Relaxed structures: SbNbS4

In SbNbS4, one S atom in 16 (next to 3 Sb) was replaced by P, Br or I. All runs used one cell of 24 atoms, in which the atoms and the lattice relaxed.

P substituting for S (next to 3 Sb) in SbNbS4 (P-6m2), 1 in 16, relaxed in PBE+D3(BJ):
{"group": "P3m1", "cell": {"a": 6.791, "c": 12.354}, "sites": [["Nb", "1a", 0, 0, 0.5005], ["Nb", "3d", 0.0068, 0.5034, 0.501], ["P", "1a", 0, 0, 0.1201], ["S", "1a", 0, 0, 0.8371], ["S", "1b", "1/3", "2/3", 0.3745], ["S", "1b", "1/3", "2/3", 0.6281], ["S", "3d", 0.0275, 0.5137, 0.8606], ["S", "3d", 0.3342, 0.1671, 0.3773], ["S", "3d", 0.3352, 0.1676, 0.6241], ["S", "3d", 0.5178, 0.0356, 0.1511], ["Sb", "1b", "1/3", "2/3", 0.0648], ["Sb", "3d", 0.3327, 0.1663, 0.9775]]}

Br substituting for S (next to 3 Sb) in SbNbS4 (P-6m2), 1 in 16, relaxed in PBE+D3(BJ):
{"group": "P3m1", "cell": {"a": 6.861, "c": 12.315}, "sites": [["Br", "1a", 0, 0, 0.1566], ["Nb", "1a", 0, 0, 0.5027], ["Nb", "3d", 0.0068, 0.5034, 0.5028], ["S", "1a", 0, 0, 0.8454], ["S", "1b", "1/3", "2/3", 0.3758], ["S", "1b", "1/3", "2/3", 0.6287], ["S", "3d", 0.0114, 0.5057, 0.8554], ["S", "3d", 0.3349, 0.1675, 0.6258], ["S", "3d", 0.3359, 0.168, 0.3798], ["S", "3d", 0.5087, 0.0173, 0.1409], ["Sb", "1b", "1/3", "2/3", 0.0317], ["Sb", "3d", 0.338, 0.169, 0.9816]]}

I substituting for S (next to 3 Sb) in SbNbS4 (P-6m2), 1 in 16, relaxed in PBE+D3(BJ):
{"group": "P3m1", "cell": {"a": 6.842, "c": 12.625}, "sites": [["I", "1a", 0, 0, 0.1716], ["Nb", "1a", 0, 0, 0.5075], ["Nb", "3d", 0.0091, 0.5046, 0.5043], ["S", "1a", 0, 0, 0.8374], ["S", "1b", "1/3", "2/3", 0.3793], ["S", "1b", "1/3", "2/3", 0.6286], ["S", "3d", 0.0145, 0.5072, 0.8538], ["S", "3d", 0.3354, 0.1677, 0.3856], ["S", "3d", 0.3365, 0.1683, 0.6251], ["S", "3d", 0.513, 0.026, 0.1377], ["Sb", "1b", "1/3", "2/3", 0.0419], ["Sb", "3d", 0.3349, 0.1675, 0.9714]]}
